Relaxed structures: MgSiN2

In MgSiN2, a fraction x of the Mg atoms was replaced by Ge. Every composition used one cell of 8 atoms with 2 of these sites, and the atoms and the lattice relaxed.

GeSiN2 (I-42d), unstable to distortion according to a learned potential, relaxed in PBE (VASP):
{"group": "I-42d", "cell": {"a": 5.075, "c": 7.67}, "sites": [["Ge", "4a", 0, 0, 0], ["N", "8d", 0.1445, 0.75, 0.625], ["Si", "4b", 0, 0, 0.5]]}
